Monoclinic Ba2MnInF9 from first principles

The starting structure is that of Ba2CuAlF9 (P21), with Cu replaced by Mn, and Al replaced by In.

VASP relaxed the atoms and the lattice in PBE+U, with PBE PAW potentials (F, Mn_pv, In_d, Ba_sv_GW), a 520 eV cutoff, Gaussian smearing of 0.05 eV, U = 3.9 eV on Mn d and 4×3×3 k-points along the computed cell's own vectors. r2SCAN was run once at that geometry, with no U, from the same starting spins. The spins are collinear and spin–orbit coupling is left out, so no moment has an orbital part. An atom's moment is the part within a sphere round it, so the atoms' moments needn't add up to the cell's. In a test, such moments on V to Ni lay typically 0.2 to 0.4 μB from measured ordered moments. In a test, a search of spin orders like the one below ended with antiparallel spins for three in four known antiferromagnets, and with parallel ones for seven in eight ferromagnets.

Computing times, on virtual CPUs of a shared server
Method | k-points | Work | Runs | Total CPU time
PBE+U (VASP) | 4×3×3 | 1 cell of 26 atoms, relaxed | 3 | 3.2 h
r2SCAN (VASP) | 4×3×3 | 1 cell of 26 atoms, fixed geometry | 1 | 2 h
A total includes any relaxation, mostly from another method's geometry, and further runs for band edges, spin states, other properties or references, whose cells and meshes can differ.

The PBE+U formation energy is against the pure elements, each relaxed by the same method but with no U on Mn. It includes the fitted corrections of Wang et al. (2021) that the Materials Project uses: −0.462 eV for each F and −1.668 eV for each Mn. In a test on known compounds, such values lay typically 0.05 eV per atom from measured enthalpies, and over 0.18 in one case of ten. It doesn't show whether the crystal is stable against other compounds.

Property | Method and value
Net spin moment of the 26-atom cell | PBE+U gives 10.00 μB, r2SCAN gives 9.99 μB
Formation energy | PBE+U gives −3.509 eV/atom
Volume | PBE+U gives 17.01 Å³ per atom

In PBE+U the state given has parallel spins, and a gap at the computed k-points. Its spins started with sizes of 5 μB on Mn. The crystal was first relaxed from a start with parallel spins, and one other pattern of signs was then tried at that geometry. The first state is the one given. The other had antiparallel spins that cancel, and lay within 1 meV per atom of Mn of it, above or below. So small a difference leaves the true order open. The relaxation kept the symmetry of the atoms and their starting spins. Any distortions of under 0.02 Å were then averaged out.

The crystal is monoclinic (P21). Its 26-atom cell in POSCAR format:
Ba2MnInF9
1.0
6.0783 0 -0.1104
0 7.9245 0
-0.3553 0 9.1887
F Mn In Ba
18 2 2 4
Direct
0.0514 0.8739 0.1677
0.9486 0.3739 0.8323
0.9906 0.2187 0.3012
0.0094 0.7187 0.6988
0.5703 0.7666 0.1933
0.4297 0.2666 0.8067
0.5275 0.1485 0.2802
0.4725 0.6485 0.7198
0.1306 0.5236 0.0866
0.8694 0.0236 0.9134
0.7459 0.3155 0.5442
0.2541 0.8155 0.4558
0.9253 0.5777 0.3703
0.0747 0.0777 0.6297
0.6358 0.4189 0.096
0.3642 0.9189 0.904
0.4152 0.4904 0.3745
0.5848 0.9904 0.6255
0.261 0.6839 0.2429
0.739 0.1839 0.7571
0.7106 0.3741 0.3146
0.2894 0.8741 0.6854
0.7867 0.6902 0.9513
0.2133 0.1902 0.0487
0.1867 0.4181 0.6068
0.8133 0.9181 0.3932

Spin moments in μB, in the same order of atoms:
PBE+U: 0.02 0.02 0.00 0.00 0.03 0.03 0.00 0.00 0.03 0.03 0.01 0.01 0.01 0.01 0.00 0.00 0.02 0.02 4.66 4.66 0.01 0.01 0.00 0.00 0.00 0.00
r2SCAN: 0.04 0.04 0.00 0.00 0.04 0.04 0.00 0.00 0.04 0.04 0.02 0.02 0.01 0.01 0.00 0.00 0.02 0.02 4.60 4.60 0.01 0.01 0.00 0.00 0.00 0.00